Relaxed structures: LaYIr2P2O2

In LaYIr2P2O2, one P atom in 8 (site 1 of 2) was replaced by S or Se. All runs used one cell of 32 atoms, in which the atoms and the lattice relaxed.

LaYIr2P2O2 (P4mm), relaxed in r2SCAN:
{"group": "P4mm", "cell": {"a": 3.964, "c": 8.386}, "sites": [["Ir", "2c", 0, 0.5, 0.6334], ["La", "1a", 0, 0, 0.0001], ["O", "2c", 0, 0.5, 0.1533], ["P", "1a", 0, 0, 0.4809], ["P", "1b", 0.5, 0.5, 0.7882], ["Y", "1b", 0.5, 0.5, 0.2795]]}

LaYIr2P2O2 (P4mm), relaxed in PBEsol:
{"group": "P4mm", "cell": {"a": 3.943, "c": 8.238}, "sites": [["Ir", "2c", 0, 0.5, 0.6334], ["La", "1a", 0, 0, 0.9993], ["O", "2c", 0, 0.5, 0.1533], ["P", "1a", 0, 0, 0.477], ["P", "1b", 0.5, 0.5, 0.7918], ["Y", "1b", 0.5, 0.5, 0.2808]]}

LaYIr2P2O2 (P4mm), relaxed in r2SCAN+SOC:
{"group": "P4mm", "cell": {"a": 3.964, "c": 8.379}, "sites": [["Ir", "2c", 0, 0.5, 0.6334], ["La", "1a", 0, 0, 0.0001], ["O", "2c", 0, 0.5, 0.1533], ["P", "1a", 0, 0, 0.4809], ["P", "1b", 0.5, 0.5, 0.7883], ["Y", "1b", 0.5, 0.5, 0.2795]]}

LaYIr2P2O2 (P4mm), relaxed in HSEsol:
{"group": "P4mm", "cell": {"a": 3.923, "c": 8.274}, "sites": [["Ir", "2c", 0, 0.5, 0.6337], ["La", "1a", 0, 0, 0.9994], ["O", "2c", 0, 0.5, 0.1531], ["P", "1a", 0, 0, 0.4803], ["P", "1b", 0.5, 0.5, 0.7897], ["Y", "1b", 0.5, 0.5, 0.2793]]}

LaYIr2P2O2 (P4mm), relaxed in HSE06:
{"group": "P4mm", "cell": {"a": 3.949, "c": 8.366}, "sites": [["Ir", "2c", 0, 0.5, 0.6339], ["La", "1a", 0, 0, 0.9999], ["O", "2c", 0, 0.5, 0.1528], ["P", "1a", 0, 0, 0.482], ["P", "1b", 0.5, 0.5, 0.7885], ["Y", "1b", 0.5, 0.5, 0.2784]]}

S substituting for P (site 1 of 2) in LaYIr2P2O2 (P4mm), 1 in 8, relaxed in r2SCAN:
{"group": "I4mm", "cell": {"a": 7.933, "c": 16.913}, "sites": [["Ir", "8d", 0, 0.2462, 0.6836], ["Ir", "8d", 0, 0.2469, 0.1744], ["La", "2a", 0, 0, 0.5002], ["La", "2a", 0, 0, 0.9957], ["La", "4b", 0, 0.5, 0.0042], ["O", "8d", 0, 0.2519, 0.9227], ["O", "8d", 0, 0.2539, 0.4269], ["P", "2a", 0, 0, 0.762], ["P", "4b", 0, 0.5, 0.2489], ["P", "8c", 0.2472, 0.2472, 0.6052], ["S", "2a", 0, 0, 0.289], ["Y", "8c", 0.247, 0.247, 0.3627]]}

S substituting for P (site 1 of 2) in LaYIr2P2O2 (P4mm), 1 in 8, relaxed in PBEsol:
{"group": "I4mm", "cell": {"a": 7.891, "c": 16.457}, "sites": [["Ir", "8d", 0, 0.2453, 0.1803], ["Ir", "8d", 0, 0.2475, 0.6832], ["La", "2a", 0, 0, 0.4995], ["La", "2a", 0, 0, 0.9987], ["La", "4b", 0, 0.5, 0.0035], ["O", "8d", 0, 0.2512, 0.9236], ["O", "8d", 0, 0.2523, 0.4236], ["P", "2a", 0, 0, 0.764], ["P", "4b", 0, 0.5, 0.2549], ["P", "8c", 0.2484, 0.2484, 0.6037], ["S", "2a", 0, 0, 0.2777], ["Y", "8c", 0.2499, 0.2499, 0.3604]]}

S substituting for P (site 1 of 2) in LaYIr2P2O2 (P4mm), 1 in 8, relaxed in r2SCAN+SOC:
{"group": "I4mm", "cell": {"a": 7.933, "c": 16.874}, "sites": [["Ir", "8d", 0, 0.2464, 0.6837], ["Ir", "8d", 0, 0.2465, 0.1753], ["La", "2a", 0, 0, 0.5], ["La", "2a", 0, 0, 0.9963], ["La", "4b", 0, 0.5, 0.004], ["O", "8d", 0, 0.2517, 0.9229], ["O", "8d", 0, 0.2536, 0.4262], ["P", "2a", 0, 0, 0.7623], ["P", "4b", 0, 0.5, 0.2496], ["P", "8c", 0.2474, 0.2474, 0.6052], ["S", "2a", 0, 0, 0.2867], ["Y", "8c", 0.2477, 0.2477, 0.3624]]}

S substituting for P (site 1 of 2) in LaYIr2P2O2 (P4mm), 1 in 8, relaxed in HSE06:
{"group": "I4mm", "cell": {"a": 7.905, "c": 16.899}, "sites": [["Ir", "8d", 0, 0.2461, 0.6833], ["Ir", "8d", 0, 0.2472, 0.1738], ["La", "2a", 0, 0, 0.5006], ["La", "2a", 0, 0, 0.9954], ["La", "4b", 0, 0.5, 0.0043], ["O", "8d", 0, 0.2521, 0.9229], ["O", "8d", 0, 0.254, 0.4276], ["P", "2a", 0, 0, 0.7615], ["P", "4b", 0, 0.5, 0.2474], ["P", "8c", 0.247, 0.247, 0.605], ["S", "2a", 0, 0, 0.2897], ["Y", "8c", 0.2464, 0.2464, 0.3636]]}

Se substituting for P (site 1 of 2) in LaYIr2P2O2 (P4mm), 1 in 8, relaxed in r2SCAN:
{"group": "I4mm", "cell": {"a": 7.942, "c": 16.98}, "sites": [["Ir", "8d", 0, 0.246, 0.6834], ["Ir", "8d", 0, 0.2476, 0.1732], ["La", "2a", 0, 0, 0.4999], ["La", "2a", 0, 0, 0.998], ["La", "4b", 0, 0.5, 0.0047], ["O", "8d", 0, 0.2509, 0.9243], ["O", "8d", 0, 0.2544, 0.4263], ["P", "2a", 0, 0, 0.7621], ["P", "4b", 0, 0.5, 0.248], ["P", "8c", 0.2462, 0.2462, 0.6046], ["Se", "2a", 0, 0, 0.2867], ["Y", "8c", 0.2499, 0.2499, 0.3641]]}

Se substituting for P (site 1 of 2) in LaYIr2P2O2 (P4mm), 1 in 8, relaxed in PBEsol:
{"group": "I4mm", "cell": {"a": 7.905, "c": 16.562}, "sites": [["Ir", "8d", 0, 0.2466, 0.6832], ["Ir", "8d", 0, 0.247, 0.1766], ["La", "2a", 0, 0, 0.4993], ["La", "2a", 0, 0, 0.9996], ["La", "4b", 0, 0.5, 0.0043], ["O", "8d", 0, 0.2507, 0.9245], ["O", "8d", 0, 0.2537, 0.4244], ["P", "2a", 0, 0, 0.7641], ["P", "4b", 0, 0.5, 0.2524], ["P", "8c", 0.2471, 0.2471, 0.6031], ["Se", "2a", 0, 0, 0.2837], ["Y", "8c", 0.2484, 0.2484, 0.8621]]}

Se substituting for P (site 1 of 2) in LaYIr2P2O2 (P4mm), 1 in 8, relaxed in r2SCAN+SOC:
{"group": "I4mm", "cell": {"a": 7.943, "c": 16.953}, "sites": [["Ir", "8d", 0, 0.2461, 0.6835], ["Ir", "8d", 0, 0.2475, 0.1737], ["La", "2a", 0, 0, 0.4997], ["La", "2a", 0, 0, 0.9984], ["La", "4b", 0, 0.5, 0.0045], ["O", "8d", 0, 0.2509, 0.9243], ["O", "8d", 0, 0.2542, 0.4259], ["P", "2a", 0, 0, 0.7624], ["P", "4b", 0, 0.5, 0.2485], ["P", "8c", 0.2464, 0.2464, 0.6046], ["Se", "2a", 0, 0, 0.2856], ["Y", "8c", 0.2497, 0.2497, 0.8638]]}

Se substituting for P (site 1 of 2) in LaYIr2P2O2 (P4mm), 1 in 8, relaxed in HSEsol:
{"group": "I4mm", "cell": {"a": 7.862, "c": 16.721}, "sites": [["Ir", "8d", 0, 0.2459, 0.6834], ["Ir", "8d", 0, 0.2469, 0.1742], ["La", "2a", 0, 0, 0.4998], ["La", "2a", 0, 0, 0.9986], ["La", "4b", 0, 0.5, 0.0049], ["O", "8d", 0, 0.2511, 0.9246], ["O", "8d", 0, 0.2544, 0.4258], ["P", "2a", 0, 0, 0.7631], ["P", "4b", 0, 0.5, 0.2483], ["P", "8c", 0.2463, 0.2463, 0.6038], ["Se", "2a", 0, 0, 0.2855], ["Y", "8c", 0.2498, 0.2498, 0.8639]]}

Se substituting for P (site 1 of 2) in LaYIr2P2O2 (P4mm), 1 in 8, relaxed in HSE06:
{"group": "I4mm", "cell": {"a": 7.914, "c": 16.976}, "sites": [["Ir", "8d", 0, 0.2459, 0.6831], ["Ir", "8d", 0, 0.2476, 0.1725], ["La", "2a", 0, 0, 0.5003], ["La", "2a", 0, 0, 0.9978], ["La", "4b", 0, 0.5, 0.005], ["O", "8d", 0, 0.2512, 0.9246], ["O", "8d", 0, 0.2545, 0.427], ["P", "2a", 0, 0, 0.7615], ["P", "4b", 0, 0.5, 0.2464], ["P", "8c", 0.246, 0.246, 0.6043], ["Se", "2a", 0, 0, 0.2868], ["Y", "8c", 0.2493, 0.2493, 0.3652]]}
